Computed properties of Sc4SnGeN (Cmcm)

Sc4SnGeN was modelled from Sc4Sn2N (I4/mmm) by replacing 50% of the Sn by Ge in an ordered pattern.

How was it computed?
Structure relaxed by r2SCAN in our DFT code. Also run on that structure: the hybrid HSE06 (our DFT code). Relaxed separately: PBEsol (our DFT code).

Computing times, on virtual CPUs of a shared AMD EPYC server
Method | k-points | One run
r2SCAN (our DFT code) | 6×6×6 | 2 min on 1 CPU
r2SCAN (VASP) | 6×6×6 | not given
PBEsol (our DFT code) | 6×6×6 | 75 s on 1 CPU
r2SCAN+D3(BJ) (our DFT code) | 6×6×6 | 68 s on 1 CPU
HSE06 (our DFT code) | 6×6×6 | 71 s on 12 CPUs
HSE03 (our DFT code) | 6×6×6 | 72 s on 12 CPUs
One run is the wall time to compute the 14-atom cell from scratch, at fixed geometry with those k-points, plus any analysis of its bands, orbitals and charges, which differs between methods.

HSE06 tends to make a metal's bands too wide and its moments too large, so a GGA is often nearer to measurement. The density of states is a broadened average over interpolated bands, and can be 20% or more from the value at the Fermi level itself. The k-mesh alone can make changes of about 3% in the density of states, so its trend here is hardly resolved.

Where are the atoms?
{"space_group": "Cmcm (No. 63)", "abc_angstrom": [6.091, 14.609, 6.096], "angles": [90, 90, 90], "sites": [["N", "4c", 0, 0.2476, 0.75], ["Sc", "8d", 0.25, 0.25, 0], ["Sc", "4c", 0, 0.0873, 0.75], ["Sc", "4c", 0, 0.5954, 0.25], ["Ge", "4c", 0, 0.1113, 0.25], ["Sn", "4c", 0, 0.3967, 0.25]]}

What is known of its stability?
At 0 K, the machine-learned potential PET-MAD-S 1.6 finds no imaginary vibration in a supercell of 56 atoms. Its r2SCAN energy of mixing from Sc4Sn2N and Sc4Ge2N in the I4/mmm structure is +18 meV/atom.

What does the calculation predict?
Property | Method and value
Formation energy (eV/atom) | r2SCAN gives −1.190, PBEsol gives −1.139
Volume per atom (Å³) | r2SCAN gives 19.37, PBEsol gives 18.86
Density of states within 0.4 eV of E_F (states/eV per atom) | r2SCAN gives 0.65, HSE06 gives 0.58, PBEsol gives 0.64

It has no band gap in r2SCAN, and the states at the Fermi level are mainly Sc d. It has none in HSE06 or HSE03 either.